Relaxed structures: In3Te4

In In3Te4, one In atom in 12 (site 1 of 2) was replaced by Zn or Ge. All runs used one cell of 28 atoms, in which the atoms and the lattice relaxed.

Zn substituting for In (site 1 of 2) in In3Te4 (R-3m), 1 in 12, relaxed in r2SCAN+D3(BJ):
{"group": "R-3m", "cell": {"a": 8.502, "c": 40.945}, "sites": [["In", "6c", 0, 0, 0.4221], ["In", "9e", 0, 0.5, 0], ["In", "18h", 0.0018, 0.5009, 0.574], ["Te", "6c", 0, 0, 0.1288], ["Te", "6c", 0, 0, 0.291], ["Te", "18h", 0.0049, 0.5024, 0.127], ["Te", "18h", 0.0107, 0.5053, 0.7078], ["Zn", "3a", 0, 0, 0]]}

Zn substituting for In (site 1 of 2) in In3Te4 (R-3m), 1 in 12, relaxed in rVV10:
{"group": "R-3m", "cell": {"a": 8.737, "c": 40.409}, "sites": [["In", "6c", 0, 0, 0.4245], ["In", "9e", 0, 0.5, 0], ["In", "18h", 0.0018, 0.5009, 0.5714], ["Te", "6c", 0, 0, 0.133], ["Te", "6c", 0, 0, 0.2895], ["Te", "18h", 0.005, 0.5025, 0.131], ["Te", "18h", 0.0119, 0.5059, 0.7091], ["Zn", "3a", 0, 0, 0]]}

Zn substituting for In (site 1 of 2) in In3Te4 (R-3m), 1 in 12, relaxed in HSE06+D3(BJ):
{"group": "R-3m", "cell": {"a": 8.389, "c": 39.478}, "sites": [["In", "6c", 0, 0, 0.4236], ["In", "9e", 0, 0.5, 0], ["In", "18h", 0.0019, 0.501, 0.5723], ["Te", "6c", 0, 0, 0.1319], ["Te", "6c", 0, 0, 0.2899], ["Te", "18h", 0.0054, 0.5027, 0.1299], ["Te", "18h", 0.011, 0.5055, 0.7088], ["Zn", "3a", 0, 0, 0]]}

Ge substituting for In (site 1 of 2) in In3Te4 (R-3m), 1 in 12, relaxed in r2SCAN+D3(BJ):
{"group": "R-3m", "cell": {"a": 8.535, "c": 40.935}, "sites": [["Ge", "3a", 0, 0, 0], ["In", "6c", 0, 0, 0.424], ["In", "9e", 0, 0.5, 0], ["In", "18h", 0.0013, 0.5007, 0.5744], ["Te", "6c", 0, 0, 0.1283], ["Te", "6c", 0, 0, 0.2909], ["Te", "18h", 0.002, 0.501, 0.1273], ["Te", "18h", 0.0055, 0.5027, 0.7086]]}

Ge substituting for In (site 1 of 2) in In3Te4 (R-3m), 1 in 12, relaxed in rVV10:
{"group": "R-3m", "cell": {"a": 8.755, "c": 40.674}, "sites": [["Ge", "3a", 0, 0, 0], ["In", "6c", 0, 0, 0.4267], ["In", "9e", 0, 0.5, 0], ["In", "18h", 0.0017, 0.5008, 0.572], ["Te", "6c", 0, 0, 0.132], ["Te", "6c", 0, 0, 0.2896], ["Te", "18h", 0.0015, 0.5008, 0.1309], ["Te", "18h", 0.0054, 0.5027, 0.7099]]}

Ge substituting for In (site 1 of 2) in In3Te4 (R-3m), 1 in 12, relaxed in HSE06+D3(BJ):
{"group": "R-3m", "cell": {"a": 8.418, "c": 39.489}, "sites": [["Ge", "3a", 0, 0, 0], ["In", "6c", 0, 0, 0.4255], ["In", "9e", 0, 0.5, 0], ["In", "18h", 0.0014, 0.5007, 0.5727], ["Te", "6c", 0, 0, 0.1313], ["Te", "6c", 0, 0, 0.2898], ["Te", "18h", 0.0024, 0.5012, 0.1301], ["Te", "18h", 0.0063, 0.5032, 0.7095]]}
